Relaxed structures: NbN

In NbN, a fraction x of the Nb atoms was replaced by Ta. Every composition used one cell of 12 atoms with 6 of these sites, and the atoms and the lattice relaxed.

NbN (Pm-3m), relaxed in AM05 (VASP):
{"group": "Pm-3m", "cell": {"a": 4.212}, "sites": [["N", "3d", 0, 0, 0.5], ["Nb", "3c", 0, 0.5, 0.5]]}

NbN (Pm-3m), relaxed in MS0 (VASP):
{"group": "Pm-3m", "cell": {"a": 4.235}, "sites": [["N", "3d", 0, 0, 0.5], ["Nb", "3c", 0, 0.5, 0.5]]}

NbN (Pm-3m), relaxed in r2SCAN+SOC (our DFT code):
{"group": "Pm-3m", "cell": {"a": 4.243}, "sites": [["N", "3d", 0, 0, 0.5], ["Nb", "3c", 0, 0.5, 0.5]]}

TaNb2N3 (P4/mmm), relaxed in r2SCAN (our DFT code):
{"group": "P4/mmm", "cell": {"a": 4.196, "c": 4.334}, "sites": [["N", "1b", 0, 0, 0.5], ["N", "2f", 0, 0.5, 0], ["Nb", "2e", 0, 0.5, 0.5], ["Ta", "1c", 0.5, 0.5, 0]]}

TaNb2N3 (P4/mmm), relaxed in r2SCAN+SOC (our DFT code):
{"group": "P4/mmm", "cell": {"a": 4.194, "c": 4.334}, "sites": [["N", "1b", 0, 0, 0.5], ["N", "2f", 0, 0.5, 0], ["Nb", "2e", 0, 0.5, 0.5], ["Ta", "1c", 0.5, 0.5, 0]]}

TaNb2N3 (P4/mmm), relaxed in HSE06 (our DFT code):
{"group": "P4/mmm", "cell": {"a": 4.169, "c": 4.332}, "sites": [["N", "1b", 0, 0, 0.5], ["N", "2f", 0, 0.5, 0], ["Nb", "2e", 0, 0.5, 0.5], ["Ta", "1c", 0.5, 0.5, 0]]}

TaNbN2 (Fmmm), relaxed in PBEsol (our DFT code):
{"group": "Fmmm", "cell": {"a": 8.346, "b": 8.437, "c": 8.521}, "sites": [["N", "8f", 0.25, 0.25, 0.25], ["N", "8g", 0.2492, 0, 0.5], ["N", "8i", 0, 0, 0.251], ["Nb", "4a", 0, 0, 0], ["Nb", "8e", 0.25, 0.25, 0], ["Ta", "4b", 0, 0, 0.5], ["Ta", "8c", 0, 0.25, 0.25]]}

TaNbN2 (Fmmm), relaxed in AM05 (VASP):
{"group": "Fmmm", "cell": {"a": 8.343, "b": 8.427, "c": 8.508}, "sites": [["N", "8f", 0.25, 0.25, 0.25], ["N", "8g", 0.2495, 0, 0.5], ["N", "8i", 0, 0, 0.2508], ["Nb", "4a", 0, 0, 0], ["Nb", "8e", 0.25, 0.25, 0], ["Ta", "4b", 0, 0, 0.5], ["Ta", "8c", 0, 0.25, 0.25]]}

TaNbN2 (Fmmm), relaxed in MS0 (VASP):
{"group": "Fmmm", "cell": {"a": 8.316, "b": 8.48, "c": 8.574}, "sites": [["N", "8f", 0.25, 0.25, 0.25], ["N", "8g", 0.2492, 0, 0.5], ["N", "8i", 0, 0, 0.2513], ["Nb", "4a", 0, 0, 0], ["Nb", "8e", 0.25, 0.25, 0], ["Ta", "4b", 0, 0, 0.5], ["Ta", "8c", 0, 0.25, 0.25]]}

TaNbN2 (Fmmm), relaxed in r2SCAN+SOC (our DFT code):
{"group": "Fmmm", "cell": {"a": 8.288, "b": 8.51, "c": 8.634}, "sites": [["N", "8f", 0.25, 0.25, 0.25], ["N", "8g", 0.249, 0, 0.5], ["N", "8i", 0, 0, 0.2516], ["Nb", "4a", 0, 0, 0], ["Nb", "8e", 0.25, 0.25, 0], ["Ta", "4b", 0, 0, 0.5], ["Ta", "8c", 0, 0.25, 0.25]]}

TaNbN2 (Fmmm), relaxed in HSE06 (our DFT code):
{"group": "Fmmm", "cell": {"a": 8.19, "b": 8.542, "c": 8.628}, "sites": [["N", "8f", 0.25, 0.25, 0.25], ["N", "8g", 0.25, 0, 0.5], ["N", "8i", 0, 0, 0.251], ["Nb", "4a", 0, 0, 0], ["Nb", "8e", 0.25, 0.25, 0], ["Ta", "4b", 0, 0, 0.5], ["Ta", "8c", 0, 0.25, 0.25]]}

Ta5NbN6 (I4/mmm), relaxed in PBEsol (our DFT code):
{"group": "I4/mmm", "cell": {"a": 5.98, "c": 8.373}, "sites": [["N", "4d", 0, 0.5, 0.25], ["N", "8h", 0.249, 0.249, 0], ["Nb", "2b", 0, 0, 0.5], ["Ta", "2a", 0, 0, 0], ["Ta", "8f", 0.25, 0.25, 0.25]]}

Ta5NbN6 (I4/mmm), relaxed in r2SCAN+SOC (our DFT code):
{"group": "I4/mmm", "cell": {"a": 6.028, "c": 8.34}, "sites": [["N", "4d", 0, 0.5, 0.25], ["N", "8h", 0.2485, 0.2485, 0], ["Nb", "2b", 0, 0, 0.5], ["Ta", "2a", 0, 0, 0], ["Ta", "8f", 0.25, 0.25, 0.25]]}

Ta5NbN6 (I4/mmm), relaxed in HSE06 (our DFT code):
{"group": "I4/mmm", "cell": {"a": 6.066, "c": 8.199}, "sites": [["N", "4d", 0, 0.5, 0.25], ["N", "8h", 0.2489, 0.2489, 0], ["Nb", "2b", 0, 0, 0.5], ["Ta", "2a", 0, 0, 0], ["Ta", "8f", 0.25, 0.25, 0.25]]}

TaN (Pm-3m), relaxed in AM05 (VASP):
{"group": "Pm-3m", "cell": {"a": 4.211}, "sites": [["N", "3d", 0, 0, 0.5], ["Ta", "3c", 0, 0.5, 0.5]]}

TaN (Pm-3m), relaxed in MS0 (VASP):
{"group": "Pm-3m", "cell": {"a": 4.217}, "sites": [["N", "3d", 0, 0, 0.5], ["Ta", "3c", 0, 0.5, 0.5]]}

TaN (Pm-3m), relaxed in r2SCAN+SOC (our DFT code):
{"group": "Pm-3m", "cell": {"a": 4.228}, "sites": [["N", "3d", 0, 0, 0.5], ["Ta", "3c", 0, 0.5, 0.5]]}
